Relaxed structures: FeCu2Co2Pt4

In FeCu2Co2Pt4, every Cu atom was replaced by Ni, Ru or Pd. Each began in the structure of FeCu2Co2Pt4, and the atoms and the lattice relaxed within its symmetry.

FeNi2Co2Pt4 (Cm), spin-polarized, relaxed in PBEsol (Quantum ESPRESSO):
{"group": "Cm", "cell": {"a": 8.197, "b": 3.734, "c": 7.832, "beta": 107.12}, "sites": [["Co", "2a", 0.1701, 0.5, 0.2265], ["Co", "2a", 0.3289, 0, 0.7704], ["Fe", "2a", 0.3319, 0, 0.4482], ["Ni", "2a", 0.1669, 0.5, 0.5512], ["Ni", "2a", 0.4999, 0.5, 0.999], ["Pt", "2a", 0.0083, 0, 0.3347], ["Pt", "2a", 0.167, 0.5, 0.8895], ["Pt", "2a", 0.3351, 0, 0.1138], ["Pt", "2a", 0.4919, 0.5, 0.6667]]}

FeRu2Co2Pt4 (Cm), spin-polarized, relaxed in PBEsol (Quantum ESPRESSO):
{"group": "Cm", "cell": {"a": 8.408, "b": 3.741, "c": 7.99, "beta": 108.18}, "sites": [["Co", "2a", 0.1669, 0.5, 0.2284], ["Co", "2a", 0.3338, 0, 0.7726], ["Fe", "2a", 0.3303, 0, 0.4493], ["Pt", "2a", 0.0046, 0, 0.3311], ["Pt", "2a", 0.1677, 0.5, 0.8892], ["Pt", "2a", 0.3306, 0, 0.114], ["Pt", "2a", 0.4962, 0.5, 0.6651], ["Ru", "2a", 0.1717, 0.5, 0.5514], ["Ru", "2a", 0.4982, 0.5, 0.9989]]}

FePd2Co2Pt4 (Cm), spin-polarized, relaxed in PBEsol (Quantum ESPRESSO):
{"group": "Cm", "cell": {"a": 8.51, "b": 3.775, "c": 8.062, "beta": 108.03}, "sites": [["Co", "2a", 0.1693, 0.5, 0.2254], ["Co", "2a", 0.3332, 0, 0.7729], ["Fe", "2a", 0.3305, 0, 0.443], ["Pd", "2a", 0.1705, 0.5, 0.5504], ["Pd", "2a", 0.4989, 0.5, 0.9994], ["Pt", "2a", 0.1693, 0.5, 0.8893], ["Pt", "2a", 0.3315, 0, 0.1194], ["Pt", "2a", 0.4969, 0.5, 0.6664], ["Pt", "2a", 0.5, 0.5, 0.3339]]}

FePd2Co2Pt4 (Cm), held on the lattice of FeCu2Co2Pt4, spin-polarized, relaxed in r2SCAN (VASP):
{"group": "Cm", "cell": {"a": 8.332, "b": 3.794, "c": 7.977, "beta": 106.97}, "sites": [["Co", "2a", 0.1685, 0.5, 0.2246], ["Co", "2a", 0.3338, 0, 0.7736], ["Fe", "2a", 0.3311, 0, 0.4443], ["Pd", "2a", 0.1685, 0.5, 0.5483], ["Pd", "2a", 0.4994, 0.5, 0.9991], ["Pt", "2a", 0.1697, 0.5, 0.8888], ["Pt", "2a", 0.3325, 0, 0.1201], ["Pt", "2a", 0.4969, 0.5, 0.6671], ["Pt", "2a", 0.4997, 0.5, 0.3341]]}

FePd2Co2Pt4 (Cm), held on the lattice of FeCu2Co2Pt4, spin-polarized, relaxed in PBEsol (Quantum ESPRESSO):
{"group": "Cm", "cell": {"a": 8.254, "b": 3.751, "c": 7.877, "beta": 107.19}, "sites": [["Co", "2a", 0.1691, 0.5, 0.2248], ["Co", "2a", 0.3326, 0, 0.7717], ["Fe", "2a", 0.331, 0, 0.4451], ["Pd", "2a", 0.1692, 0.5, 0.549], ["Pd", "2a", 0.4993, 0.5, 0.9998], ["Pt", "2a", 0.0003, 0, 0.3338], ["Pt", "2a", 0.1689, 0.5, 0.8891], ["Pt", "2a", 0.3325, 0, 0.1196], ["Pt", "2a", 0.4972, 0.5, 0.667]]}
